TaNb3SbAsP2 (Cm)

This crystal was built from TaNb3As2P2 (Cm; itself made from NbP by substitution) by replacing 50% of the As by Sb in an ordered pattern.

How was it computed?
PBEsol: plane-wave DFT, gave the structure
PET-OMAD-S: machine-learned potential, relaxed for itself
r2SCAN: meta-GGA DFT, relaxed for itself

Computing times, on virtual CPUs of a shared Intel Xeon (Granite Rapids) server
Method | k-points | One run
PBEsol | 10×10×5 | 2.4 min on 2 CPUs
r2SCAN | 10×10×5 | 2.3 min on 2 CPUs
HSEsol | 6×6×3 | 6 min on 2 CPUs
PET-OMAD-S | n/a | under 1 s on 1 CPU
One run is the wall time to compute the 8-atom cell from scratch, at fixed geometry with those k-points, plus any analysis of its bands, orbitals and charges, which differs between methods.

The density of states is a broadened average over interpolated bands, and can be 20% or more from the value at the Fermi level itself. The formation energy's elemental references include orthorhombic P.

Where are the atoms?
data_TaNb3SbAsP2
_symmetry_space_group_name_H-M 'Cm'
_symmetry_Int_Tables_number 8
_cell_length_a 11.993
_cell_length_b 3.392
_cell_length_c 7.03
_cell_angle_alpha 90
_cell_angle_beta 106.68
_cell_angle_gamma 90
loop_
_atom_site_label
_atom_site_fract_x
_atom_site_fract_y
_atom_site_fract_z
P1 0.9166 0 0.9622
P2 0.6637 0 0.0799
Sb1 0.6712 0 0.5858
As1 0.9212 0 0.4597
Nb1 0.2533 0 0.9001
Nb2 0.4981 0 0.2329
Nb3 0.2507 0 0.3477
Ta1 0.4946 0 0.7665

What is known of its stability?
At 0 K, PBEsol finds no imaginary vibration at the zone centre. Its PBEsol energy of mixing from TaNb3As2P2 and TaNb3Sb2P2 in the Cm structure is +17 meV/atom.

What does the calculation predict?
Property | PBEsol | PET-OMAD-S | r2SCAN
Formation energy (eV/atom) | −0.740 | −0.748 | −0.743
Volume per atom (Å³) | 17.12 | 17.20 | 17.56
Bulk modulus (GPa) | n/a | 168 | n/a
Density of states within 0.4 eV of E_F (states/eV per atom) | 0.30 | n/a | 0.28

It has no band gap in PBEsol, and the states at the Fermi level are mainly Nb d.